BaSrLaRuO6 (R3)

This crystal was derived from Ba2LaRuO6 (R-3) by replacing 50% of the Ba by Sr in an ordered pattern.

Method
Structure relaxed by PBEsol in the program VASP. Also run on that structure: the hybrid HSE06@PBE (GPAW). Relaxed separately: the machine-learned potential MACE-MPA-0.

Computing times, on virtual CPUs of a shared server
Method | k-points | One run
PBEsol (VASP) | 5×5×5 | not given
r2SCAN (Quantum ESPRESSO) | 5×5×5 | 9.7 min on 12 CPUs
HSE06@PBE (GPAW) | 3×3×3 | not given
MACE-MPA-0 | n/a | under 1 s on 1 CPU
One run is the wall time to compute the 10-atom cell from scratch, at fixed geometry with those k-points, plus any analysis of its bands, orbitals and charges, which differs between methods.

The HSE06@PBE k-mesh misses a band edge, which was reached by a step of 0.16 eV along the PBEsol bands. The spins were started parallel, and another order may lie lower.

Structure
{"space_group": "R3 (No. 146, hexagonal axes)", "abc_angstrom": [6.036, 6.036, 14.267], "angles": [90, 90, 120], "sites": [["O", "9b", 0.1283, 0.3725, 0.0854], ["O", "9b", 0.0369, 0.5955, 0.244], ["Ru", "3a", 0, 0, 0.4999], ["Sr", "3a", 0, 0, 0.2649], ["Ba", "3a", 0, 0, 0.7474], ["La", "3a", 0, 0, 0.9998]]}

Properties
Property | Method and value
Band gap (eV) | PBEsol gives 0.21, HSE06@PBE gives 2.22
Formation energy (eV/atom) | PBEsol gives −2.463, MACE-MPA-0 gives −2.511
Spin moment per atom (μB) | PBEsol gives 0.30, HSE06@PBE gives 0.30
Volume per atom (Å³) | PBEsol gives 15.00, MACE-MPA-0 gives 15.67
Bulk modulus (GPa) | MACE-MPA-0 gives 114

The PBEsol gap is so narrow that the bands may be crossed or inverted.

Stability
At 0 K, MACE-MPA-0 finds no imaginary vibration in a supercell of 80 atoms. Its PBEsol energy of mixing from Ba2LaRuO6 and Sr2LaRuO6 in the R-3 structure is +9 meV/atom.